Relaxed structures: Pb4SeSTe2

Shear strain was applied to Pb4SeSTe2 between [001] and [110]. The strain is the decrease of the right angle between them, in hundredths of a radian. Indices refer to the conventional cell of the ordered crystal (P4/mmm). On the tetragonal axes of the simpler crystal in which S and Se aren't told apart, [001] is of the type <001> and [110] is of the type <100>. Only the atoms relaxed in the strained cells.

Pb4SeSTe2 (P4/mmm), unstable to distortion according to a learned potential, relaxed in LDA (our DFT code):
{"group": "P4/mmm", "cell": {"a": 6.176, "c": 6.185}, "sites": [["Pb", "1a", 0, 0, 0], ["Pb", "1c", 0.5, 0.5, 0], ["Pb", "2e", 0, 0.5, 0.5], ["S", "1b", 0, 0, 0.5], ["Se", "1d", 0.5, 0.5, 0.5], ["Te", "2f", 0, 0.5, 0]]}

Pb4SeSTe2 (P4/mmm), unstable to distortion according to a learned potential, relaxed in WC (SIESTA):
{"group": "P4/mmm", "cell": {"a": 6.268, "c": 6.276}, "sites": [["Pb", "1a", 0, 0, 0], ["Pb", "1c", 0.5, 0.5, 0], ["Pb", "2e", 0, 0.5, 0.5], ["S", "1b", 0, 0, 0.5], ["Se", "1d", 0.5, 0.5, 0.5], ["Te", "2f", 0, 0.5, 0]]}

Pb4SeSTe2 (P4/mmm), +1.5% shear strain between [001] and [110], relaxed in r2SCAN (our DFT code):
{"group": "C2/m", "cell": {"a": 8.95, "b": 8.95, "c": 6.336, "beta": 90.86}, "sites": [["Pb", "2a", 0, 0, 0], ["Pb", "2b", 0, 0.5, 0], ["Pb", "4f", 0.25, 0.25, 0.5], ["S", "2c", 0, 0, 0.5], ["Se", "2d", 0, 0.5, 0.5], ["Te", "4e", 0.25, 0.25, 0]]}

Pb4SeSTe2 (P4/mmm), +1.5% shear strain between [001] and [110], relaxed in PBEsol (GPAW):
{"group": "C2/m", "cell": {"a": 8.805, "b": 8.805, "c": 6.236, "beta": 90.86}, "sites": [["Pb", "2a", 0, 0, 0], ["Pb", "2b", 0, 0.5, 0], ["Pb", "4f", 0.25, 0.25, 0.5], ["S", "2c", 0, 0, 0.5], ["Se", "2d", 0, 0.5, 0.5], ["Te", "4e", 0.25, 0.25, 0]]}

Pb4SeSTe2 (P4/mmm), +1.5% shear strain between [001] and [110], relaxed in WC (SIESTA):
{"group": "C2/m", "cell": {"a": 8.864, "b": 8.864, "c": 6.276, "beta": 90.86}, "sites": [["Pb", "2a", 0, 0, 0], ["Pb", "2b", 0, 0.5, 0], ["Pb", "4f", 0.25, 0.25, 0.5], ["S", "2c", 0, 0, 0.5], ["Se", "2d", 0, 0.5, 0.5], ["Te", "4e", 0.25, 0.25, 0]]}

Pb4SeSTe2 (P4/mmm), +3% shear strain between [001] and [110], relaxed in r2SCAN (our DFT code):
{"group": "C2/m", "cell": {"a": 8.951, "b": 8.95, "c": 6.336, "beta": 91.72}, "sites": [["Pb", "2a", 0, 0, 0], ["Pb", "2b", 0, 0.5, 0], ["Pb", "4f", 0.25, 0.25, 0.5], ["S", "2c", 0, 0, 0.5], ["Se", "2d", 0, 0.5, 0.5], ["Te", "4e", 0.25, 0.25, 0]]}

Pb4SeSTe2 (P4/mmm), +3% shear strain between [001] and [110], relaxed in PBEsol (GPAW):
{"group": "C2/m", "cell": {"a": 8.806, "b": 8.805, "c": 6.237, "beta": 91.72}, "sites": [["Pb", "2a", 0, 0, 0], ["Pb", "2b", 0, 0.5, 0], ["Pb", "4f", 0.25, 0.25, 0.5], ["S", "2c", 0, 0, 0.5], ["Se", "2d", 0, 0.5, 0.5], ["Te", "4e", 0.25, 0.25, 0]]}

Pb4SeSTe2 (P4/mmm), +3% shear strain between [001] and [110], relaxed in WC (SIESTA):
{"group": "C2/m", "cell": {"a": 8.865, "b": 8.864, "c": 6.276, "beta": 91.72}, "sites": [["Pb", "2a", 0, 0, 0], ["Pb", "2b", 0, 0.5, 0], ["Pb", "4f", 0.25, 0.25, 0.5], ["S", "2c", 0, 0, 0.5], ["Se", "2d", 0, 0.5, 0.5], ["Te", "4e", 0.25, 0.25, 0]]}

Pb4SeSTe2 (P4/mmm), +4.5% shear strain between [001] and [110], relaxed in r2SCAN (our DFT code):
{"group": "C2/m", "cell": {"a": 8.952, "b": 8.95, "c": 6.337, "beta": 92.58}, "sites": [["Pb", "2a", 0, 0, 0], ["Pb", "2b", 0, 0.5, 0], ["Pb", "4f", 0.25, 0.25, 0.5], ["S", "2c", 0, 0, 0.5], ["Se", "2d", 0, 0.5, 0.5], ["Te", "4e", 0.25, 0.25, 0]]}

Pb4SeSTe2 (P4/mmm), +4.5% shear strain between [001] and [110], relaxed in PBEsol (GPAW):
{"group": "C2/m", "cell": {"a": 8.807, "b": 8.805, "c": 6.237, "beta": 92.58}, "sites": [["Pb", "2a", 0, 0, 0], ["Pb", "2b", 0, 0.5, 0], ["Pb", "4f", 0.25, 0.25, 0.5], ["S", "2c", 0, 0, 0.5], ["Se", "2d", 0, 0.5, 0.5], ["Te", "4e", 0.25, 0.25, 0]]}

Pb4SeSTe2 (P4/mmm), +4.5% shear strain between [001] and [110], relaxed in LDA (our DFT code):
{"group": "C2/m", "cell": {"a": 8.736, "b": 8.734, "c": 6.187, "beta": 92.58}, "sites": [["Pb", "2a", 0, 0, 0], ["Pb", "2b", 0, 0.5, 0], ["Pb", "4f", 0.25, 0.25, 0.5], ["S", "2c", 0, 0, 0.5], ["Se", "2d", 0, 0.5, 0.5], ["Te", "4e", 0.25, 0.25, 0]]}

Pb4SeSTe2 (P4/mmm), +4.5% shear strain between [001] and [110], relaxed in WC (SIESTA):
{"group": "C2/m", "cell": {"a": 8.866, "b": 8.864, "c": 6.277, "beta": 92.58}, "sites": [["Pb", "2a", 0, 0, 0], ["Pb", "2b", 0, 0.5, 0], ["Pb", "4f", 0.25, 0.25, 0.5], ["S", "2c", 0, 0, 0.5], ["Se", "2d", 0, 0.5, 0.5], ["Te", "4e", 0.25, 0.25, 0]]}
